Trigonal Cu2PF from first principles

Cu2PF was derived from Co2NF (R3m; itself made from ZnO by substitution) by replacing N by P, then replacing Co by Cu.

Method
VASP relaxed the cell in rev-vdW-DF2, with PBE PAW potentials (F, P, Cu), a 520 eV cutoff, Gaussian smearing of 0.1 eV. That geometry also served for r2SCAN+rVV10 (VASP).

Computing times, on virtual CPUs of a shared server
Method | k-points | One run
rev-vdW-DF2 (VASP) | 14×14×14 | 2 min on 12 CPUs
r2SCAN+rVV10 (VASP) | 14×14×14 | 11 min on 2 CPUs
One run is the wall time to compute the 4-atom cell from scratch, at fixed geometry with those k-points, plus any analysis of its bands, orbitals and charges, which differs between methods.

A machine-learned potential finds that this structure, once disturbed, distorts and gains at least 93 meV per atom. The density of states is a broadened average over interpolated bands, and can be 20% or more from the value at the Fermi level itself. The formation energy's elemental references include orthorhombic P. The Fermi velocity is from interpolated bands, which at times puts it 10 to 20% too low.

Structure
data_Cu2PF
_symmetry_space_group_name_H-M 'R3m'
_symmetry_Int_Tables_number 160
_cell_length_a 3.1
_cell_length_b 3.1
_cell_length_c 20.441
_cell_angle_alpha 90
_cell_angle_beta 90
_cell_angle_gamma 120
loop_
_atom_site_label
_atom_site_fract_x
_atom_site_fract_y
_atom_site_fract_z
P1 0 0 0.1136
F1 0 0 0.6122
Cu1 0 0 0.0096
Cu2 0 0 0.5145

Properties
Property | rev-vdW-DF2 | r2SCAN+rVV10
Formation energy (eV/atom) | −0.480 | n/a
Volume per atom (Å³) | 14.18 | n/a
Density of states at E_F (states/eV per atom) | 0.24 | 0.20
Mean Fermi velocity (10⁵ m/s) | 6.7 | 7.6

It has no band gap in rev-vdW-DF2, and the states at the Fermi level are mainly Cu d and P p. Local-orbital vdW-DF2 in the program SIESTA disagrees on the volume per atom, giving 16.69 Å³.